Crystal record: Li2SrPbP2 (P-3m1)

This crystal was built from Li2SrPbSb2 (P-3m1) by replacing Sb by P.

How was it computed?
Structure relaxed by HSE06 in the program VASP. Relaxed separately: r2SCAN (VASP) and the machine-learned potential SevenNet-l3i5.

Computing times, on virtual CPUs of a shared Intel Xeon server
Method | k-points | One run
HSE06 (VASP) | 3×3×2 | 2.3 min on 1 CPU
r2SCAN (VASP) | 6×6×3 | 90 s on 1 CPU
TASK (VASP) | 6×6×3 | 5.3 min on 1 CPU
HSE06+BSE (VASP) | 7×7×4 | 17 min on 16 CPUs
SevenNet-l3i5 | n/a | under 1 s on 1 CPU
One run is the wall time to compute the 6-atom cell from scratch, at fixed geometry with those k-points, plus any analysis of its bands, orbitals and charges, which differs between methods. Semilocal runs correct the energies, forces and stresses of HSE06 (VASP) for a coarse k-mesh, and a single run's time leaves them out. The time of a method with +BSE in its name includes its semilocal bands and screening, but not the run whose gap it borrows.

A machine-learned potential finds that this structure, once disturbed, distorts and gains at least 20 meV per atom. Spin-orbit coupling is left out of the properties listed below, though the crystal holds Pb. The formation energy's elemental references include orthorhombic P. Optical values are for the mean permittivity over polarisations, from direct transitions, broadened by 0.1 eV or more, and lack excitons, local fields and phonons. They have a k-mesh of their own (10×10×6), which can leave them a few per cent off. For HSE06 they come from its own bands, often on a coarser mesh. The onset of absorption is not the band gap. In tests on known crystals, it was typically 23% too low in PBEsol and 8% too low in r2SCAN, but 9% too high with the hybrid HSE06. The HSE06 k-mesh is coarse, which can put its gap about 0.1 eV off.

What does the calculation predict?
Property | Method and value
Band gap (eV) | HSE06 gives 0.59, r2SCAN gives 0.39
Formation energy (eV/atom) | HSE06 gives −0.672, r2SCAN gives −0.746, SevenNet-l3i5 gives −0.656
Volume per atom (Å³) | HSE06 gives 21.24, r2SCAN gives 21.39, SevenNet-l3i5 gives 21.18
Onset of strong absorption (10 per μm), in eV | HSE06 gives 1.84, r2SCAN gives 1.64

In HSE06 the gap is indirect; the valence edge is mainly P p and Pb s. TASK in the program VASP disagrees on the band gap, giving 0.93 eV.

What is known of its stability?
At 0 K, PBEsol in the program VASP finds no imaginary vibration at the zone centre, though SevenNet-l3i5 finds a vibration that is very soft or unstable.

Where are the atoms?
The crystal is trigonal (P-3m1). Its primitive cell in POSCAR format:
Li2SrPbP2
1.0
4.3743 0 0
-2.1872 3.7883 0
0 0 7.6911
Li Sr P Pb
2 1 2 1
Direct
0.3333 0.6667 0.2969
0.6667 0.3333 0.7031
0 0 0
0.3333 0.6667 0.7464
0.6667 0.3333 0.2536
0 0 0.5